Relaxed structures: SnGe4Si

In SnGe4Si, every Si atom was replaced by C or Pb. Each began in the structure of SnGe4Si, and the atoms and the lattice relaxed within its symmetry.

SnGe4Si (P3m1), relaxed in r2SCAN:
{"group": "P3m1", "cell": {"a": 4.087, "c": 10.052}, "sites": [["Ge", "1a", 0, 0, 0.1012], ["Ge", "1b", "1/3", "2/3", 0.7378], ["Ge", "1c", "2/3", "1/3", 0.4129], ["Ge", "1c", "2/3", "1/3", 0.6584], ["Si", "1a", 0, 0, 0.3388], ["Sn", "1b", "1/3", "2/3", 0.0009]]}

SnGe4Si (P3m1), relaxed in PBEsol:
{"group": "P3m1", "cell": {"a": 4.083, "c": 10.04}, "sites": [["Ge", "1a", 0, 0, 0.1016], ["Ge", "1b", "1/3", "2/3", 0.7376], ["Ge", "1c", "2/3", "1/3", 0.4126], ["Ge", "1c", "2/3", "1/3", 0.6585], ["Si", "1a", 0, 0, 0.3393], ["Sn", "1b", "1/3", "2/3", 0.0004]]}

SnGe4C (P3m1), relaxed in r2SCAN:
{"group": "P3m1", "cell": {"a": 3.884, "c": 9.698}, "sites": [["C", "1a", 0, 0, 0.3355], ["Ge", "1a", 0, 0, 0.1321], ["Ge", "1b", "1/3", "2/3", 0.7363], ["Ge", "1c", "2/3", "1/3", 0.3919], ["Ge", "1c", "2/3", "1/3", 0.6464], ["Sn", "1b", "1/3", "2/3", 0.0078]]}

SnGe4Pb (P3m1), relaxed in PBEsol:
{"group": "P3m1", "cell": {"a": 4.263, "c": 10.547}, "sites": [["Ge", "1a", 0, 0, 0.0789], ["Ge", "1b", "1/3", "2/3", 0.7387], ["Ge", "1c", "2/3", "1/3", 0.4358], ["Ge", "1c", "2/3", "1/3", 0.6687], ["Pb", "1a", 0, 0, 0.3367], ["Sn", "1b", "1/3", "2/3", 0.9912]]}
